Computed properties of RbPuCO5 (P63/mmc)

RbPuCO5 was built from KPuCO5 (P63/mmc) by replacing K by Rb.

Our DFT code relaxed the cell in PBEsol, with our DFT code's soft PAW datasets, plane waves to 420 eV, Gaussian smearing of 0.02 eV. That geometry also served for the hybrid HSE06 (VASP).

Computing times, on virtual CPUs of a shared AMD EPYC server
Method | k-points | One run
PBEsol (our DFT code) | 6×6×3 | 78 s on 1 CPU
r2SCAN (our DFT code) | 6×6×3 | 98 s on 1 CPU
mBEEF (VASP) | 6×6×3 | not given
HISS (our DFT code) | 3×3×2 | 31 s on 16 CPUs
HSE06 (VASP) | 3×3×2 | not given
One run is the wall time to compute the 16-atom cell from scratch, at fixed geometry with those k-points, plus any analysis of its bands, orbitals and charges, which differs between methods.

The formation energy's elemental references include diamond-cubic C. In compounds of U, Np and Pu the orbital moment opposes the spin and is usually the larger, so a spin moment doesn't compare with a measured moment. Spin-orbit coupling is left out of the properties listed below, though it is strong in a 5f shell. Spin-orbit coupling splits 5f bands by about 1 eV, so the gaps, masses and densities of states of a method without it are rough. Energies that count from Pu use its fcc form with parallel spins, and not the stable α phase. PBEsol: Without a Hubbard U, the 5f levels lie too near the Fermi level, and PBEsol's volumes for magnetic 5f compounds are typically 4 to 5% below the measured ones. HSE06: A partly filled 5f shell can settle in one of several states, which need not be the lowest, nor the same in every cell. Bulk RbPuCO5 was computed with parallel spins. At its relaxed geometry under PBEsol, one antiparallel start ends within 15 meV per magnetic atom, so the true order is left open.

Band gap (eV): PBEsol gives 0.69, HSE06 gives 4.48
Formation energy (eV/atom): PBEsol gives −2.348
Spin moment per atom (μB): PBEsol gives 0.38, HSE06 gives 0.38
Volume per atom (Å³): PBEsol gives 15.17

In PBEsol the valence edge is mainly Pu f; the conduction edge is mainly Pu f. The hybrid HISS in our DFT code disagrees on the band gap, giving 6.07 eV. LDA+U in our DFT code disagrees on the volume per atom, giving 13.75 Å³. The Bethe-Salpeter method HSE06+BSE in the program VASP has no result, as its attraction between an electron and a hole came out nearly as large as the gap, or larger.

At 0 K, PBEsol finds no imaginary vibration at the zone centre.

data_RbPuCO5
_symmetry_space_group_name_H-M 'P63/mmc'
_symmetry_Int_Tables_number 194
_cell_length_a 5.059
_cell_length_b 5.059
_cell_length_c 10.95
_cell_angle_alpha 90
_cell_angle_beta 90
_cell_angle_gamma 120
loop_
_atom_site_label
_atom_site_fract_x
_atom_site_fract_y
_atom_site_fract_z
C1 0.6667 0.3333 0.25
O1 0.3333 0.6667 0.0852
O2 0.373 0.1865 0.25
Rb1 0 0 0
Pu1 0.3333 0.6667 0.25